Relaxed structures: SiC

Biaxial strain was applied to SiC in the (11-20) plane. Positive strain is tensile. The atoms and the rest of the lattice relaxed, so that the only stress is the imposed one.

SiC (R3m), +2.4% biaxial strain in the (11-20) plane, relaxed in HSE06:
{"group": "Cm", "cell": {"a": 5.451, "b": 3.053, "c": 74.655, "beta": 91.39}, "sites": [["C", "2a", 0.0141, 0, 0.0432], ["C", "2a", 0.0146, 0.5, 0.5258], ["C", "2a", 0.0369, 0.5, 0.6293], ["C", "2a", 0.0589, 0, 0.1811], ["C", "2a", 0.0819, 0, 0.2501], ["C", "2a", 0.0831, 0.5, 0.7327], ["C", "2a", 0.1051, 0.5, 0.8362], ["C", "2a", 0.1273, 0, 0.388], ["C", "2a", 0.1505, 0, 0.457], ["C", "2a", 0.1509, 0.5, 0.9396], ["C", "2a", 0.1959, 0.5, 0.0776], ["C", "2a", 0.1961, 0, 0.5949], ["C", "2a", 0.2182, 0.5, 0.1466], ["C", "2a", 0.2192, 0, 0.6639], ["C", "2a", 0.2639, 0.5, 0.2845], ["C", "2a", 0.2644, 0, 0.8017], ["C", "2a", 0.2864, 0.5, 0.3535], ["C", "2a", 0.2873, 0, 0.8707], ["C", "2a", 0.3319, 0, 0.0086], ["C", "2a", 0.3326, 0.5, 0.4914], ["C", "2a", 0.3552, 0.5, 0.5604], ["C", "2a", 0.3778, 0, 0.1121], ["C", "2a", 0.3997, 0, 0.2155], ["C", "2a", 0.4012, 0.5, 0.6983], ["C", "2a", 0.4236, 0.5, 0.7673], ["C", "2a", 0.4459, 0, 0.3189], ["C", "2a", 0.4681, 0, 0.4224], ["C", "2a", 0.4691, 0.5, 0.9052], ["C", "2a", 0.4913, 0.5, 0.9742], ["Si", "2a", 0.0212, 0.5, 0.5517], ["Si", "2a", 0.0241, 0, 0.069], ["Si", "2a", 0.0475, 0.5, 0.6551], ["Si", "2a", 0.0658, 0, 0.2069], ["Si", "2a", 0.0896, 0.5, 0.7586], ["Si", "2a", 0.0921, 0, 0.2759], ["Si", "2a", 0.1155, 0.5, 0.862], ["Si", "2a", 0.1343, 0, 0.4138], ["Si", "2a", 0.1573, 0.5, 0.9655], ["Si", "2a", 0.1608, 0, 0.4827], ["Si", "2a", 0.203, 0, 0.6206], ["Si", "2a", 0.2059, 0.5, 0.1034], ["Si", "2a", 0.225, 0.5, 0.1724], ["Si", "2a", 0.2294, 0, 0.6896], ["Si", "2a", 0.2712, 0, 0.8275], ["Si", "2a", 0.274, 0.5, 0.3103], ["Si", "2a", 0.2933, 0.5, 0.3793], ["Si", "2a", 0.2973, 0, 0.8965], ["Si", "2a", 0.3423, 0, 0.0345], ["Si", "2a", 0.3427, 0.5, 0.5172], ["Si", "2a", 0.3621, 0.5, 0.5862], ["Si", "2a", 0.3842, 0, 0.1379], ["Si", "2a", 0.4102, 0, 0.2414], ["Si", "2a", 0.4113, 0.5, 0.7241], ["Si", "2a", 0.4304, 0.5, 0.7931], ["Si", "2a", 0.4524, 0, 0.3448], ["Si", "2a", 0.4788, 0, 0.4483], ["Si", "2a", 0.4791, 0.5, 0.931], ["Si", "2a", 0.498, 0.5, 0]]}

SiC (R3m), +2.4% biaxial strain in the (11-20) plane, relaxed in PBEsol:
{"group": "Cm", "cell": {"a": 5.461, "b": 3.057, "c": 74.79, "beta": 91.39}, "sites": [["C", "2a", 0.0139, 0, 0.0432], ["C", "2a", 0.015, 0.5, 0.5258], ["C", "2a", 0.0368, 0.5, 0.6293], ["C", "2a", 0.0585, 0, 0.1811], ["C", "2a", 0.0815, 0, 0.2501], ["C", "2a", 0.0838, 0.5, 0.7327], ["C", "2a", 0.1051, 0.5, 0.8362], ["C", "2a", 0.1271, 0, 0.388], ["C", "2a", 0.1504, 0, 0.457], ["C", "2a", 0.1513, 0.5, 0.9396], ["C", "2a", 0.1958, 0.5, 0.0776], ["C", "2a", 0.1961, 0, 0.5949], ["C", "2a", 0.2179, 0.5, 0.1466], ["C", "2a", 0.2194, 0, 0.6639], ["C", "2a", 0.2637, 0.5, 0.2845], ["C", "2a", 0.2646, 0, 0.8018], ["C", "2a", 0.2863, 0.5, 0.3535], ["C", "2a", 0.2874, 0, 0.8708], ["C", "2a", 0.3316, 0, 0.0086], ["C", "2a", 0.3327, 0.5, 0.4914], ["C", "2a", 0.3554, 0.5, 0.5604], ["C", "2a", 0.3778, 0, 0.1121], ["C", "2a", 0.399, 0, 0.2155], ["C", "2a", 0.4016, 0.5, 0.6983], ["C", "2a", 0.4241, 0.5, 0.7673], ["C", "2a", 0.4459, 0, 0.319], ["C", "2a", 0.4678, 0, 0.4224], ["C", "2a", 0.4693, 0.5, 0.9052], ["C", "2a", 0.4913, 0.5, 0.9742], ["Si", "2a", 0.0215, 0.5, 0.5517], ["Si", "2a", 0.0239, 0, 0.069], ["Si", "2a", 0.0475, 0.5, 0.6551], ["Si", "2a", 0.0653, 0, 0.2069], ["Si", "2a", 0.0902, 0.5, 0.7586], ["Si", "2a", 0.0918, 0, 0.2759], ["Si", "2a", 0.1155, 0.5, 0.862], ["Si", "2a", 0.134, 0, 0.4137], ["Si", "2a", 0.1575, 0.5, 0.9655], ["Si", "2a", 0.1607, 0, 0.4827], ["Si", "2a", 0.2031, 0, 0.6206], ["Si", "2a", 0.2058, 0.5, 0.1034], ["Si", "2a", 0.2247, 0.5, 0.1724], ["Si", "2a", 0.2297, 0, 0.6896], ["Si", "2a", 0.2714, 0, 0.8275], ["Si", "2a", 0.2739, 0.5, 0.3103], ["Si", "2a", 0.2932, 0.5, 0.3793], ["Si", "2a", 0.2975, 0, 0.8965], ["Si", "2a", 0.342, 0, 0.0345], ["Si", "2a", 0.3429, 0.5, 0.5172], ["Si", "2a", 0.3623, 0.5, 0.5862], ["Si", "2a", 0.3841, 0, 0.1379], ["Si", "2a", 0.4096, 0, 0.2414], ["Si", "2a", 0.4118, 0.5, 0.7241], ["Si", "2a", 0.4308, 0.5, 0.7931], ["Si", "2a", 0.4525, 0, 0.3448], ["Si", "2a", 0.4785, 0, 0.4483], ["Si", "2a", 0.4793, 0.5, 0.931], ["Si", "2a", 0.4979, 0.5, 0]]}

SiC (R3m), +2.4% biaxial strain in the (11-20) plane, relaxed in r2SCAN:
{"group": "Cm", "cell": {"a": 5.46, "b": 3.059, "c": 74.792, "beta": 91.39}, "sites": [["C", "2a", 0.014, 0, 0.0432], ["C", "2a", 0.0144, 0.5, 0.5258], ["C", "2a", 0.0372, 0.5, 0.6293], ["C", "2a", 0.059, 0, 0.1811], ["C", "2a", 0.0819, 0, 0.2501], ["C", "2a", 0.083, 0.5, 0.7327], ["C", "2a", 0.1054, 0.5, 0.8362], ["C", "2a", 0.1274, 0, 0.388], ["C", "2a", 0.1506, 0, 0.457], ["C", "2a", 0.1508, 0.5, 0.9396], ["C", "2a", 0.1957, 0.5, 0.0776], ["C", "2a", 0.1962, 0, 0.5949], ["C", "2a", 0.2181, 0.5, 0.1466], ["C", "2a", 0.2193, 0, 0.6639], ["C", "2a", 0.2637, 0.5, 0.2845], ["C", "2a", 0.2645, 0, 0.8017], ["C", "2a", 0.2864, 0.5, 0.3535], ["C", "2a", 0.2874, 0, 0.8707], ["C", "2a", 0.3321, 0, 0.0086], ["C", "2a", 0.3325, 0.5, 0.4914], ["C", "2a", 0.3552, 0.5, 0.5604], ["C", "2a", 0.3774, 0, 0.1121], ["C", "2a", 0.3998, 0, 0.2155], ["C", "2a", 0.4011, 0.5, 0.6983], ["C", "2a", 0.4237, 0.5, 0.7673], ["C", "2a", 0.4456, 0, 0.3189], ["C", "2a", 0.4684, 0, 0.4224], ["C", "2a", 0.4691, 0.5, 0.9052], ["C", "2a", 0.4914, 0.5, 0.9742], ["Si", "2a", 0.021, 0.5, 0.5517], ["Si", "2a", 0.0241, 0, 0.069], ["Si", "2a", 0.0477, 0.5, 0.6552], ["Si", "2a", 0.0658, 0, 0.2069], ["Si", "2a", 0.0895, 0.5, 0.7586], ["Si", "2a", 0.0921, 0, 0.2759], ["Si", "2a", 0.1158, 0.5, 0.862], ["Si", "2a", 0.1343, 0, 0.4138], ["Si", "2a", 0.1572, 0.5, 0.9655], ["Si", "2a", 0.1608, 0, 0.4828], ["Si", "2a", 0.2031, 0, 0.6206], ["Si", "2a", 0.2058, 0.5, 0.1034], ["Si", "2a", 0.2248, 0.5, 0.1724], ["Si", "2a", 0.2295, 0, 0.6896], ["Si", "2a", 0.2713, 0, 0.8275], ["Si", "2a", 0.2739, 0.5, 0.3103], ["Si", "2a", 0.2932, 0.5, 0.3793], ["Si", "2a", 0.2975, 0, 0.8965], ["Si", "2a", 0.3424, 0, 0.0345], ["Si", "2a", 0.3427, 0.5, 0.5172], ["Si", "2a", 0.3621, 0.5, 0.5862], ["Si", "2a", 0.3839, 0, 0.1379], ["Si", "2a", 0.4103, 0, 0.2414], ["Si", "2a", 0.4113, 0.5, 0.7241], ["Si", "2a", 0.4304, 0.5, 0.7931], ["Si", "2a", 0.4522, 0, 0.3448], ["Si", "2a", 0.4789, 0, 0.4483], ["Si", "2a", 0.4791, 0.5, 0.931], ["Si", "2a", 0.498, 0.5, 0]]}

SiC (R3m), +2.4% biaxial strain in the (11-20) plane, other dimensions held, relaxed in HSE06:
{"group": "Cm", "cell": {"a": 5.451, "b": 3.074, "c": 74.655, "beta": 91.39}, "sites": [["C", "2a", 0.0133, 0.5, 0.5258], ["C", "2a", 0.0141, 0, 0.0432], ["C", "2a", 0.0383, 0.5, 0.6293], ["C", "2a", 0.0592, 0, 0.1811], ["C", "2a", 0.0819, 0.5, 0.7327], ["C", "2a", 0.0822, 0, 0.2501], ["C", "2a", 0.1066, 0.5, 0.8362], ["C", "2a", 0.1277, 0, 0.388], ["C", "2a", 0.15, 0.5, 0.9396], ["C", "2a", 0.1509, 0, 0.457], ["C", "2a", 0.1951, 0.5, 0.0776], ["C", "2a", 0.1966, 0, 0.5948], ["C", "2a", 0.2176, 0.5, 0.1466], ["C", "2a", 0.2197, 0, 0.6638], ["C", "2a", 0.2633, 0.5, 0.2845], ["C", "2a", 0.265, 0, 0.8017], ["C", "2a", 0.286, 0.5, 0.3535], ["C", "2a", 0.2879, 0, 0.8707], ["C", "2a", 0.3321, 0.5, 0.4914], ["C", "2a", 0.3328, 0, 0.0086], ["C", "2a", 0.3548, 0.5, 0.5604], ["C", "2a", 0.3762, 0, 0.112], ["C", "2a", 0.4008, 0.5, 0.6983], ["C", "2a", 0.4008, 0, 0.2155], ["C", "2a", 0.4234, 0.5, 0.7673], ["C", "2a", 0.4445, 0, 0.3189], ["C", "2a", 0.4689, 0.5, 0.9052], ["C", "2a", 0.4695, 0, 0.4224], ["C", "2a", 0.4913, 0.5, 0.9742], ["Si", "2a", 0.0203, 0.5, 0.5517], ["Si", "2a", 0.0239, 0, 0.069], ["Si", "2a", 0.0485, 0.5, 0.6552], ["Si", "2a", 0.0664, 0, 0.2069], ["Si", "2a", 0.0889, 0.5, 0.7586], ["Si", "2a", 0.0921, 0, 0.2759], ["Si", "2a", 0.1167, 0.5, 0.862], ["Si", "2a", 0.135, 0, 0.4138], ["Si", "2a", 0.1568, 0.5, 0.9655], ["Si", "2a", 0.1608, 0, 0.4828], ["Si", "2a", 0.2039, 0, 0.6207], ["Si", "2a", 0.2049, 0.5, 0.1034], ["Si", "2a", 0.2247, 0.5, 0.1724], ["Si", "2a", 0.2296, 0, 0.6896], ["Si", "2a", 0.2722, 0, 0.8275], ["Si", "2a", 0.2732, 0.5, 0.3103], ["Si", "2a", 0.2932, 0.5, 0.3793], ["Si", "2a", 0.2977, 0, 0.8965], ["Si", "2a", 0.342, 0.5, 0.5172], ["Si", "2a", 0.3429, 0, 0.0345], ["Si", "2a", 0.3621, 0.5, 0.5862], ["Si", "2a", 0.3831, 0, 0.1379], ["Si", "2a", 0.4106, 0.5, 0.7241], ["Si", "2a", 0.411, 0, 0.2414], ["Si", "2a", 0.4306, 0.5, 0.7931], ["Si", "2a", 0.4515, 0, 0.3448], ["Si", "2a", 0.4787, 0.5, 0.931], ["Si", "2a", 0.4797, 0, 0.4483], ["Si", "2a", 0.4984, 0.5, 0]]}

SiC (R3m), +2.4% biaxial strain in the (11-20) plane, other dimensions held, relaxed in PBEsol:
{"group": "Cm", "cell": {"a": 5.461, "b": 3.079, "c": 74.79, "beta": 91.39}, "sites": [["C", "2a", 0.0135, 0.5, 0.5258], ["C", "2a", 0.014, 0, 0.0432], ["C", "2a", 0.0383, 0.5, 0.6293], ["C", "2a", 0.0589, 0, 0.1811], ["C", "2a", 0.0819, 0, 0.2501], ["C", "2a", 0.0823, 0.5, 0.7327], ["C", "2a", 0.1067, 0.5, 0.8362], ["C", "2a", 0.1276, 0, 0.388], ["C", "2a", 0.1502, 0.5, 0.9396], ["C", "2a", 0.1508, 0, 0.457], ["C", "2a", 0.195, 0.5, 0.0776], ["C", "2a", 0.1967, 0, 0.5948], ["C", "2a", 0.2174, 0.5, 0.1466], ["C", "2a", 0.2198, 0, 0.6639], ["C", "2a", 0.2632, 0.5, 0.2845], ["C", "2a", 0.2652, 0, 0.8017], ["C", "2a", 0.2859, 0.5, 0.3535], ["C", "2a", 0.288, 0, 0.8707], ["C", "2a", 0.3322, 0.5, 0.4914], ["C", "2a", 0.3327, 0, 0.0086], ["C", "2a", 0.355, 0.5, 0.5604], ["C", "2a", 0.3761, 0, 0.112], ["C", "2a", 0.4004, 0, 0.2155], ["C", "2a", 0.4011, 0.5, 0.6983], ["C", "2a", 0.4237, 0.5, 0.7673], ["C", "2a", 0.4445, 0, 0.3189], ["C", "2a", 0.4691, 0.5, 0.9052], ["C", "2a", 0.4692, 0, 0.4224], ["C", "2a", 0.4914, 0.5, 0.9742], ["Si", "2a", 0.0205, 0.5, 0.5517], ["Si", "2a", 0.0237, 0, 0.069], ["Si", "2a", 0.0485, 0.5, 0.6552], ["Si", "2a", 0.0661, 0, 0.2069], ["Si", "2a", 0.0893, 0.5, 0.7586], ["Si", "2a", 0.0918, 0, 0.2759], ["Si", "2a", 0.1167, 0.5, 0.862], ["Si", "2a", 0.1349, 0, 0.4138], ["Si", "2a", 0.1569, 0.5, 0.9655], ["Si", "2a", 0.1608, 0, 0.4828], ["Si", "2a", 0.2039, 0, 0.6206], ["Si", "2a", 0.2047, 0.5, 0.1034], ["Si", "2a", 0.2245, 0.5, 0.1724], ["Si", "2a", 0.2298, 0, 0.6896], ["Si", "2a", 0.2724, 0, 0.8275], ["Si", "2a", 0.273, 0.5, 0.3103], ["Si", "2a", 0.2932, 0.5, 0.3793], ["Si", "2a", 0.2978, 0, 0.8965], ["Si", "2a", 0.3421, 0.5, 0.5172], ["Si", "2a", 0.3427, 0, 0.0345], ["Si", "2a", 0.3622, 0.5, 0.5862], ["Si", "2a", 0.383, 0, 0.1379], ["Si", "2a", 0.4106, 0, 0.2414], ["Si", "2a", 0.4109, 0.5, 0.7241], ["Si", "2a", 0.4308, 0.5, 0.7931], ["Si", "2a", 0.4515, 0, 0.3448], ["Si", "2a", 0.4788, 0.5, 0.931], ["Si", "2a", 0.4795, 0, 0.4483], ["Si", "2a", 0.4984, 0.5, 0]]}

SiC (R3m), +2.4% biaxial strain in the (11-20) plane, other dimensions held, relaxed in r2SCAN:
{"group": "Cm", "cell": {"a": 5.46, "b": 3.078, "c": 74.792, "beta": 91.39}, "sites": [["C", "2a", 0.0132, 0.5, 0.5258], ["C", "2a", 0.014, 0, 0.0432], ["C", "2a", 0.0385, 0.5, 0.6293], ["C", "2a", 0.0592, 0, 0.1811], ["C", "2a", 0.0819, 0.5, 0.7327], ["C", "2a", 0.0821, 0, 0.2501], ["C", "2a", 0.1069, 0.5, 0.8362], ["C", "2a", 0.1277, 0, 0.388], ["C", "2a", 0.1499, 0.5, 0.9396], ["C", "2a", 0.1509, 0, 0.457], ["C", "2a", 0.195, 0.5, 0.0776], ["C", "2a", 0.1967, 0, 0.5948], ["C", "2a", 0.2175, 0.5, 0.1466], ["C", "2a", 0.2198, 0, 0.6639], ["C", "2a", 0.2632, 0.5, 0.2845], ["C", "2a", 0.2652, 0, 0.8017], ["C", "2a", 0.2859, 0.5, 0.3535], ["C", "2a", 0.288, 0, 0.8707], ["C", "2a", 0.332, 0.5, 0.4914], ["C", "2a", 0.3329, 0, 0.0086], ["C", "2a", 0.3549, 0.5, 0.5604], ["C", "2a", 0.3759, 0, 0.112], ["C", "2a", 0.4009, 0, 0.2155], ["C", "2a", 0.4009, 0.5, 0.6983], ["C", "2a", 0.4235, 0.5, 0.7673], ["C", "2a", 0.4442, 0, 0.3189], ["C", "2a", 0.469, 0.5, 0.9052], ["C", "2a", 0.4696, 0, 0.4224], ["C", "2a", 0.4914, 0.5, 0.9742], ["Si", "2a", 0.0202, 0.5, 0.5517], ["Si", "2a", 0.0239, 0, 0.069], ["Si", "2a", 0.0487, 0.5, 0.6552], ["Si", "2a", 0.0663, 0, 0.2069], ["Si", "2a", 0.0889, 0.5, 0.7586], ["Si", "2a", 0.092, 0, 0.2759], ["Si", "2a", 0.1169, 0.5, 0.862], ["Si", "2a", 0.135, 0, 0.4138], ["Si", "2a", 0.1568, 0.5, 0.9655], ["Si", "2a", 0.1609, 0, 0.4828], ["Si", "2a", 0.204, 0, 0.6206], ["Si", "2a", 0.2047, 0.5, 0.1034], ["Si", "2a", 0.2246, 0.5, 0.1724], ["Si", "2a", 0.2297, 0, 0.6897], ["Si", "2a", 0.2724, 0, 0.8275], ["Si", "2a", 0.273, 0.5, 0.3103], ["Si", "2a", 0.2931, 0.5, 0.3793], ["Si", "2a", 0.2978, 0, 0.8965], ["Si", "2a", 0.342, 0.5, 0.5172], ["Si", "2a", 0.3429, 0, 0.0345], ["Si", "2a", 0.3621, 0.5, 0.5862], ["Si", "2a", 0.3829, 0, 0.1379], ["Si", "2a", 0.4107, 0.5, 0.7241], ["Si", "2a", 0.411, 0, 0.2414], ["Si", "2a", 0.4306, 0.5, 0.7931], ["Si", "2a", 0.4513, 0, 0.3448], ["Si", "2a", 0.4787, 0.5, 0.931], ["Si", "2a", 0.4798, 0, 0.4483], ["Si", "2a", 0.4984, 0.5, 0]]}
